Tetragonal Fe3CoNi12 from first principles

The starting structure is a calculated one from the Alexandria database (agm005897193).

How was it computed?
r2SCAN: meta-GGA DFT (our DFT code), gave the structure
PBEsol: plane-wave DFT (our DFT code), relaxed for itself
PBEsol+SOC: plane-wave DFT (VASP), at the r2SCAN geometry
MACE-MPA-0: machine-learned potential, relaxed for itself

Computing times, on virtual CPUs of a shared AMD EPYC server
Method | k-points | One run
r2SCAN (our DFT code) | 10×10×3 | 2.6 min on 2 CPUs
r2SCAN (VASP) | 10×10×3 | not given
PBEsol (our DFT code) | 10×10×3 | 78 s on 2 CPUs
PBEsol+SOC (VASP) | 10×10×3 | not given
r2SCAN+rVV10 (our DFT code) | 10×10×3 | 2.9 min on 6 CPUs
TM (VASP) | 10×10×3 | not given
HSE06 (our DFT code) | 10×10×3 | 2 min on 16 CPUs
MACE-MPA-0 | n/a | under 1 s on 1 CPU
PBEsol+DMFT (w2dynamics) | 10×10×2 | not given
One run is the wall time to compute the 16-atom cell from scratch, at fixed geometry with those k-points, plus any analysis of its bands, orbitals and charges, which differs between methods. DMFT's k-points and times are for primitive cells, which can have fewer atoms, and one run covers its bands and all the iterations of its loop.

r2SCAN tends to overstate a metal's moments. The density of states is a broadened average over interpolated bands, and can be 20% or more from the value at the Fermi level itself. The spins were started parallel, and another order may lie lower.

Where are the atoms?
The crystal is tetragonal (P4/mmm). Its primitive cell in extended XYZ format, in Å:
16
Lattice="3.4997 0 0 0 3.4997 0 0 0 14.0992" pbc="T T T"
Fe 0 0 0
Fe 0 0 3.528
Fe 0 0 10.571
Co 0 0 7.05
Ni 1.75 1.75 0
Ni 1.75 1.75 7.05
Ni 1.75 1.75 3.532
Ni 1.75 1.75 10.568
Ni 0 1.75 1.765
Ni 0 1.75 12.334
Ni 1.75 0 1.765
Ni 1.75 0 12.334
Ni 0 1.75 5.288
Ni 0 1.75 8.811
Ni 1.75 0 5.288
Ni 1.75 0 8.811

What is known of its stability?
At 0 K, PBEsol finds no imaginary vibration at the zone centre.

What does the calculation predict?
Method | Formation energy (eV/atom) | Bulk modulus (GPa) | Density of states within 0.4 eV of E_F (states/eV per atom) | Shear modulus (GPa)
r2SCAN | −0.094 | n/a | 0.73 | n/a
PBEsol | −0.054 | 228 | 1.02 | 110
PBEsol+SOC | n/a | n/a | 1.05 | n/a
MACE-MPA-0 | −0.061 | 213 | n/a | 104

The hybrid HSE06 in our DFT code disagrees on the density of states within 0.4 eV of E_F, giving 0.23 states/eV per atom. The force field EAM disagrees on the shear modulus, giving 73 GPa.